Relaxed structures: MnGaAl3

Biaxial strain was applied to MnGaAl3 in the (001) plane. Positive strain is tensile. Indices refer to the conventional cell of the ordered crystal (Imma). The atoms and the rest of the lattice relaxed, so that the only stress is the imposed one.

MnGaAl3 (Imma), -0.75% biaxial strain in the (001) plane, spin-polarized, relaxed in PBEsol (VASP):
{"group": "Imma", "cell": {"a": 4.848, "b": 9.567, "c": 6.46}, "sites": [["Al", "4d", 0.25, 0.25, 0.75], ["Al", "8h", 0, 0.1167, 0.3983], ["Ga", "4a", 0, 0, 0], ["Mn", "4e", 0, 0.25, 0.0792]]}

MnGaAl3 (Imma), +0.75% biaxial strain in the (001) plane, spin-polarized, relaxed in PBEsol (VASP):
{"group": "Imma", "cell": {"a": 4.921, "b": 9.711, "c": 6.422}, "sites": [["Al", "4d", 0.25, 0.25, 0.75], ["Al", "8h", 0, 0.1174, 0.3998], ["Ga", "4a", 0, 0, 0], ["Mn", "4e", 0, 0.25, 0.0783]]}

MnGaAl3 (Imma), +1.5% biaxial strain in the (001) plane, spin-polarized, relaxed in PBEsol (VASP):
{"group": "Imma", "cell": {"a": 4.958, "b": 9.784, "c": 6.405}, "sites": [["Al", "4d", 0.25, 0.25, 0.75], ["Al", "8h", 0, 0.1177, 0.4005], ["Ga", "4a", 0, 0, 0], ["Mn", "4e", 0, 0.25, 0.0779]]}

MnGaAl3 (Imma), +1.5% biaxial strain in the (001) plane, other dimensions held, spin-polarized, relaxed in PBEsol (VASP):
{"group": "Imma", "cell": {"a": 4.958, "b": 9.784, "c": 6.441}, "sites": [["Al", "4d", 0.25, 0.25, 0.75], ["Al", "8h", 0, 0.1177, 0.4001], ["Ga", "4a", 0, 0, 0], ["Mn", "4e", 0, 0.25, 0.0777]]}
